Relaxed structures: Ag2S

The crystal structure of Ag2S was changed from Cmcm to Fm-3m or P21/c. The composition was held, and the atoms and the lattice relaxed within each structure's symmetry.

Ag2S (Cmcm), relaxed in PBE+D3 (SIESTA) (doubtful: it relaxed to a cell whose proportions differ from the given one's by over 8%):
{"group": "Cmcm", "cell": {"a": 4.837, "b": 6.966, "c": 6.75}, "sites": [["Ag", "4b", 0, 0.5, 0], ["Ag", "4c", 0, 0.1369, 0.75], ["S", "4c", 0, 0.2429, 0.25]]}

Ag2S (P21/m), relaxed in PBEsol (VASP):
{"group": "P2_1/m", "cell": {"a": 4.18, "b": 7.211, "c": 4.18, "beta": 112.47}, "sites": [["Ag", "2d", 0.5, 0, 0.5], ["Ag", "2e", 0.1053, 0.75, 0.8947], ["S", "2e", 0.2744, 0.25, 0.7259]]}

Ag2S (started in P21/m), relaxed in PBE+D3 (SIESTA) (doubtful: it relaxed to a cell whose proportions differ from the given one's by over 8%):
{"group": "Cmcm", "cell": {"a": 4.837, "b": 6.967, "c": 6.752}, "sites": [["Ag", "4b", 0, 0.5, 0], ["Ag", "4c", 0, 0.1368, 0.25], ["S", "4c", 0, 0.2431, 0.75]]}
